Computed properties of PbZnBiCl (P-6m2)

This crystal was built from PbZnBiBr (P-6m2; itself made from InSe by substitution) by replacing Br by Cl.

How was it computed?
We optimised the atoms and lattice with plane-wave rev-vdW-DF2 in VASP, keeping the symmetry.

Computing times, on virtual CPUs of a shared server
Method | k-points | One run
rev-vdW-DF2 (VASP) | 11×11×2 | 2.4 min on 8 CPUs
One run is the wall time to compute the 8-atom cell from scratch, at fixed geometry with those k-points, plus any analysis of its bands, orbitals and charges, which differs between methods.

A machine-learned potential finds that this structure, once disturbed, distorts and gains at least 16 meV per atom. The density of states is a broadened average over interpolated bands, and can be 20% or more from the value at the Fermi level itself.

Where are the atoms?
The crystal is hexagonal (P-6m2). Its primitive cell in POSCAR format:
PbZnBiCl
1.0
3.5236 0 0
-1.7618 3.0515 0
0 0 20.7932
Zn Cl Pb Bi
2 2 2 2
Direct
0 0 0.0564
0 0 0.9436
0.3333 0.6667 0.8776
0.3333 0.6667 0.1224
0.3333 0.6667 0.5805
0.3333 0.6667 0.4195
0 0 0.2908
0 0 0.7092

What does the calculation predict?
Property | rev-vdW-DF2
Formation energy (eV/atom) | −0.357
Volume per atom (Å³) | 27.95
Density of states at E_F (states/eV per atom) | 0.27

It has no band gap in rev-vdW-DF2, and the states at the Fermi level are mainly Bi p and Pb p. Local-orbital LDA in the program SIESTA disagrees on the volume per atom, giving 25.99 Å³.